Monoclinic HfZrTaTe2Se4 from first principles

This crystal was built from HfZrTaS6 (Cm; itself made from HfS2 by substitution) by replacing S by Te, then replacing 66.7% of the Te by Se in an ordered pattern.

r2SCAN+D3(BJ): meta-GGA DFT (our DFT code), gave the structure
HSE06+D3(BJ): hybrid DFT (our DFT code), relaxed for itself
rVV10: plane-wave DFT (our DFT code), relaxed for itself
LDA: plane-wave DFT (VASP), at the r2SCAN+D3(BJ) geometry

Computing times, on virtual CPUs of a shared Intel Xeon server
Method | k-points | One run
r2SCAN+D3(BJ) (our DFT code) | 8×8×4 | 3.8 min on 2 CPUs
r2SCAN+D3(BJ) (VASP) | 8×8×4 | not given
rVV10 (our DFT code) | 8×8×4 | 3.3 min on 1 CPU
LDA (VASP) | 8×8×4 | not given
rMGGAC (VASP) | 8×8×4 | not given
r2SCAN+rVV10 (our DFT code) | 8×8×4 | 2.1 min on 2 CPUs
HSE06+D3(BJ) (our DFT code) | 8×8×4 | 2.2 min on 12 CPUs
One run is the wall time to compute the 9-atom cell from scratch, at fixed geometry with those k-points, plus any analysis of its bands, orbitals and charges, which differs between methods.

HSE06+D3(BJ) (our DFT code): In tests on layered crystals, this functional made a layer's own lattice about 1% too small, and put the layers about 3% too close. HSE06+D3(BJ) tends to make a metal's bands too wide and its moments too large, so a GGA is often nearer to measurement. The density of states is a broadened average over interpolated bands, and can be 20% or more from the value at the Fermi level itself.

The crystal is monoclinic (Cm). Its primitive cell in POSCAR format:
HfZrTaTe2Se4
1.0
0 -3.7284 0
-7.2382 1.8642 0.1915
2.841 0 -8.8536
Se Te Zr Hf Ta
4 2 1 1 1
Direct
0.2989 0.5978 0.368
0.0336 0.0672 0.3014
0.9667 0.9335 0.6942
0.3645 0.729 0.9684
0.6778 0.3555 0.6393
0.6584 0.3167 0.0285
0.0006 0.0013 0
0.334 0.668 0.6681
0.6655 0.331 0.3322

Formation energy (eV/atom): r2SCAN+D3(BJ) gives −1.129, HSE06+D3(BJ) gives −1.107, rVV10 gives −0.907
Volume per atom (Å³): r2SCAN+D3(BJ) gives 26.32, HSE06+D3(BJ) gives 24.10, rVV10 gives 26.96
Density of states within 0.4 eV of E_F (states/eV per atom): r2SCAN+D3(BJ) gives 0.39, HSE06+D3(BJ) gives 0.32, rVV10 gives 0.45, LDA gives 0.45

It has no band gap in r2SCAN+D3(BJ). It has none in HSE06+D3(BJ) either.

Its r2SCAN+D3(BJ) energy of mixing from HfZrTaTe6 and HfZrTaSe6 in the Cm structure is +16 meV/atom.